Relaxed structures: Sc2InN

One point defect at a time was put into Sc2InN: Sc vacancy; In interstitial. The perfect cell has 28 atoms. Its lattice was held, and the atoms relaxed.

A neutral Sc vacancy in Sc2InN (R-3m), 28-atom cell, relaxed in r2SCAN (VASP):
{"group": "R3", "cell": {"a": 8.664, "c": 22.223}, "sites": [["In", "3a", 0, 0, 0.0012], ["In", "9b", 0.0506, 0.8121, 0.6673], ["In", "9b", 0.1445, 0.4268, 0.9986], ["N", "3a", 0, 0, 0.5006], ["N", "9b", 0.0513, 0.7937, 0.1622], ["N", "9b", 0.136, 0.428, 0.5012], ["Sc", "3a", 0, 0, 0.7799], ["Sc", "9b", 0.0425, 0.8039, 0.8881], ["Sc", "9b", 0.0538, 0.8154, 0.4441], ["Sc", "9b", 0.1476, 0.4241, 0.2212], ["Sc", "9b", 0.1506, 0.4365, 0.7831]]}

A neutral Sc vacancy in Sc2InN (R-3m), 28-atom cell, relaxed in PBEsol (Quantum ESPRESSO):
{"group": "R3", "cell": {"a": 8.555, "c": 22.104}, "sites": [["In", "3a", 0, 0, 0.0009], ["In", "9b", 0.051, 0.8127, 0.6672], ["In", "9b", 0.1455, 0.4271, 0.9991], ["N", "3a", 0, 0, 0.5006], ["N", "9b", 0.0512, 0.7946, 0.1624], ["N", "9b", 0.136, 0.4278, 0.5012], ["Sc", "3a", 0, 0, 0.7804], ["Sc", "9b", 0.0413, 0.8037, 0.8875], ["Sc", "9b", 0.0545, 0.8155, 0.4446], ["Sc", "9b", 0.148, 0.425, 0.2206], ["Sc", "9b", 0.1506, 0.4362, 0.7834]]}

A neutral In interstitial in Sc2InN (R-3m), 28-atom cell, relaxed in r2SCAN (VASP):
{"group": "R3", "cell": {"a": 8.664, "c": 22.223}, "sites": [["In", "3a", 0, 0, 0.209], ["In", "3a", 0, 0, 0.8621], ["In", "9b", 0.0211, 0.8001, 0.5253], ["In", "9b", 0.0736, 0.348, 0.8538], ["N", "3a", 0, 0, 0.3589], ["N", "9b", 0.0489, 0.8101, 0.0268], ["N", "9b", 0.1422, 0.4303, 0.3584], ["Sc", "3a", 0, 0, 0.0791], ["Sc", "3a", 0, 0, 0.6379], ["Sc", "9b", 0.0401, 0.8073, 0.7459], ["Sc", "9b", 0.0483, 0.8079, 0.3054], ["Sc", "9b", 0.1454, 0.4319, 0.0774], ["Sc", "9b", 0.1493, 0.428, 0.6403]]}

A neutral In interstitial in Sc2InN (R-3m), 28-atom cell, relaxed in PBEsol (Quantum ESPRESSO):
{"group": "R3", "cell": {"a": 8.555, "c": 22.104}, "sites": [["In", "3a", 0, 0, 0.434], ["In", "3a", 0, 0, 0.7822], ["In", "9b", 0.0197, 0.7968, 0.0967], ["In", "9b", 0.0731, 0.348, 0.4244], ["N", "3a", 0, 0, 0.93], ["N", "9b", 0.0485, 0.8104, 0.5981], ["N", "9b", 0.1423, 0.4304, 0.9299], ["Sc", "3a", 0, 0, 0.2095], ["Sc", "3a", 0, 0, 0.6508], ["Sc", "9b", 0.0407, 0.8075, 0.317], ["Sc", "9b", 0.0484, 0.8069, 0.8775], ["Sc", "9b", 0.1456, 0.432, 0.6485], ["Sc", "9b", 0.1485, 0.4279, 0.2119]]}
